Relaxed structures: HfTiN

In HfTiN, every Ti atom was replaced by Al, Zr or Mo. Each began in the structure of HfTiN, and the atoms and the lattice relaxed within its symmetry.

HfMoN (Pmn21), held on the lattice of HfTiN, relaxed in PBEsol (VASP):
{"group": "Pmn2_1", "cell": {"a": 3.119, "b": 5.137, "c": 5.076}, "sites": [["Hf", "2a", 0, 0.4146, 0.2536], ["Mo", "2a", 0, 0.0806, 0.7454], ["N", "2a", 0, 0.7624, 0.001]]}
